Mo4Si3Ge (C2/m)

Mo4Si3Ge was derived from Ti4Si3Ge (C2/m; itself made from TiSi by substitution) by replacing Ti by Mo.

Structure relaxed by r2SCAN in our DFT code. Also run on that structure: the hybrid HSE06 (our DFT code). Relaxed separately: PBEsol (our DFT code) and the machine-learned potential PET-MAD-S 1.6.

Computing times, on virtual CPUs of a shared AMD EPYC server
Method | k-points | One run
r2SCAN (our DFT code) | 6×6×14 | 87 s on 1 CPU
r2SCAN (GPAW) | 6×6×14 | not given
PBEsol (our DFT code) | 6×6×14 | 51 s on 1 CPU
OFR2 (VASP) | 6×6×14 | not given
HSE06 (our DFT code) | 5×5×11 | 76 s on 4 CPUs
PET-MAD-S 1.6 | n/a | under 1 s on 1 CPU
PBEsol+DMFT (w2dynamics) | 12×6×6 | not given
One run is the wall time to compute the 8-atom cell from scratch, at fixed geometry with those k-points, plus any analysis of its bands, orbitals and charges, which differs between methods. DMFT's k-points and times are for primitive cells, which can have fewer atoms, and one run covers its bands and all the iterations of its loop.

The cell's proportions changed by 32% as it relaxed. To within 0.02 Å, the relaxed crystal has the higher symmetry Immm. In a test of crystals so near a higher symmetry, about one in twenty had stopped over 1 meV per atom short of its minimum. HSE06 tends to make a metal's bands too wide and its moments too large, so a GGA is often nearer to measurement. The density of states is a broadened average over interpolated bands, and can be 20% or more from the value at the Fermi level itself.

data_Mo4Si3Ge
_symmetry_space_group_name_H-M 'C2/m'
_symmetry_Int_Tables_number 12
_cell_length_a 11.826
_cell_length_b 6.601
_cell_length_c 3.153
_cell_angle_alpha 90
_cell_angle_beta 105.44
_cell_angle_gamma 90
loop_
_atom_site_label
_atom_site_fract_x
_atom_site_fract_y
_atom_site_fract_z
Si1 0.2221 0 0.2221
Si2 0 0 0
Mo1 0.1229 0.2393 0.623
Ge1 0 0.5 0

Property | r2SCAN | HSE06 | PBEsol | PET-MAD-S 1.6
Formation energy (eV/atom) | −0.113 | n/a | −0.204 | −0.113
Volume per atom (Å³) | 14.82 | n/a | 14.60 | 14.80
Bulk modulus (GPa) | n/a | n/a | 205 | 191
Density of states at E_F (states/eV per atom) | 0.68 | 0.50 | 0.73 | n/a
Shear modulus (GPa) | n/a | n/a | 83 | 89
Debye temperature from elasticity (K) | n/a | n/a | 447 | 465
Highest phonon at Γ (cm⁻¹) | n/a | n/a | 433 | 445

It has no band gap in r2SCAN, and the states at the Fermi level are mainly Mo d. It has none in HSE06 either. Dynamical mean-field theory (PBEsol+DMFT in w2dynamics; U = 3.2 eV and J = 0.53 eV on Mo d) describes the paramagnet at 600 K. Such results depend on U and J. The paramagnet is a Fermi liquid. It has a mass enhancement of 1.1 and no large unscreened d moment.

At 0 K, PBEsol finds an imaginary vibration in a supercell of 160 atoms, which may only come from too few k-points.